Crystal record: ZrBr2Cl (Amm2)

The starting structure is a calculated one from the Open Quantum Materials Database.

How was it computed?
We optimised the atoms and lattice with plane-wave HSE06+D3 in VASP, keeping the symmetry. We then ran N12 (VASP) on the result. For comparison we relaxed it with r2SCAN+D3(BJ) (VASP) and rev-vdW-DF2 (VASP).

Computing times, on virtual CPUs of a shared AMD EPYC server
Method | k-points | One run
HSE06+D3 (VASP) | 3×3×3 | 7.5 min on 12 CPUs
rev-vdW-DF2 (VASP) | 6×6×6 | 2 min on 2 CPUs
r2SCAN+D3(BJ) (VASP) | 6×6×6 | 3.9 min on 2 CPUs
N12 (VASP) | 6×6×6 | 4.9 min on 1 CPU
One run is the wall time to compute the 8-atom cell from scratch, at fixed geometry with those k-points, plus any analysis of its bands, orbitals and charges, which differs between methods. Semilocal runs correct the energies, forces and stresses of HSE06+D3 (VASP) for a coarse k-mesh, and a single run's time leaves them out.

The formation energy's elemental references include the Br2 molecule. HSE06+D3 (VASP): In tests on layered crystals, this functional mostly had a layer's own lattice within 1%, but put the layers 2 to 3% too far apart. N12 is a nonseparable gradient functional of the Minnesota family, fitted to molecules and solids. N12 typically makes a semiconductor's gap 0.9 eV too narrow. The HSE06+D3 k-mesh is coarse, which can put its gap about 0.05 eV off. The density of states is a broadened average over interpolated bands, and can be 20% or more from the value at the Fermi level itself.

Where are the atoms?
The crystal is orthorhombic, Amm2 (No. 38), with a = 6.232 Å, b = 11.745 Å, c = 6.936 Å. Its sites are Cl 4e (1/2, 0.1506, 0.151); Br 2a (0, 0, 0.311), 2b (1/2, 0, 0.680), 4d (0, 0.3404, 0.351); Zr 4c (0.266, 0, 0.001).

What does the calculation predict?
Band gap (eV): HSE06+D3 gives 1.19, r2SCAN+D3(BJ) gives 0.42, rev-vdW-DF2 gives 0.00, N12 gives 0.29
Formation energy (eV/atom): r2SCAN+D3(BJ) gives −1.899, rev-vdW-DF2 gives −1.748
Volume per atom (Å³): HSE06+D3 gives 31.73, r2SCAN+D3(BJ) gives 29.68, rev-vdW-DF2 gives 29.25
Density of states at E_F (states/eV per atom): rev-vdW-DF2 gives 0.43